Relaxed structures: SrCoO3

In SrCoO3, the spins of the Co atoms were started parallel, alternating in sign from one plane of Co to the next, or absent. The atoms, the lattice and the sizes of the moments relaxed in each state.

SrCoO3 (Pm-3m), spins ferromagnetic, unstable to distortion according to a learned potential, relaxed in PBE (GPAW):
{"group": "Pm-3m", "cell": {"a": 3.838}, "sites": [["Co", "1b", 0.5, 0.5, 0.5], ["O", "3c", 0, 0.5, 0.5], ["Sr", "1a", 0, 0, 0]]}

SrCoO3 (Pm-3m), spins ferromagnetic, unstable to distortion according to a learned potential, relaxed in MS2 (VASP):
{"group": "Pm-3m", "cell": {"a": 3.794}, "sites": [["Co", "1b", 0.5, 0.5, 0.5], ["O", "3c", 0, 0.5, 0.5], ["Sr", "1a", 0, 0, 0]]}

SrCoO3 (started in Pm-3m), spins alternating (001) planes, relaxed in PBE (GPAW):
{"group": "P4/mmm", "cell": {"a": 3.778, "c": 7.964}, "sites": [["Co", "1c", 0.5, 0.5, 0], ["Co", "1d", 0.5, 0.5, 0.5], ["O", "2e", 0, 0.5, 0.5], ["O", "2f", 0, 0.5, 0], ["O", "2h", 0.5, 0.5, 0.2501], ["Sr", "2g", 0, 0, 0.25]]}

SrCoO3 (started in Pm-3m), spins alternating (110) planes, relaxed in PBE (GPAW):
{"group": "P4/mmm", "cell": {"a": 3.901, "c": 3.749}, "sites": [["Co", "1d", 0.5, 0.5, 0.5], ["O", "1c", 0.5, 0.5, 0], ["O", "2e", 0, 0.5, 0.5], ["Sr", "1a", 0, 0, 0]]}

SrCoO3 (Pm-3m), spins alternating (111) planes, relaxed in PBE (GPAW):
{"group": "Pm-3m", "cell": {"a": 3.851}, "sites": [["Co", "1b", 0.5, 0.5, 0.5], ["O", "3c", 0, 0.5, 0.5], ["Sr", "1a", 0, 0, 0]]}

SrCoO3 (Pm-3m), no spin, relaxed in PBE (GPAW):
{"group": "Pm-3m", "cell": {"a": 3.817}, "sites": [["Co", "1b", 0.5, 0.5, 0.5], ["O", "3c", 0, 0.5, 0.5], ["Sr", "1a", 0, 0, 0]]}

SrCoO3 (Pm-3m), no spin, relaxed in MS2 (VASP):
{"group": "Pm-3m", "cell": {"a": 3.777}, "sites": [["Co", "1b", 0.5, 0.5, 0.5], ["O", "3c", 0, 0.5, 0.5], ["Sr", "1a", 0, 0, 0]]}
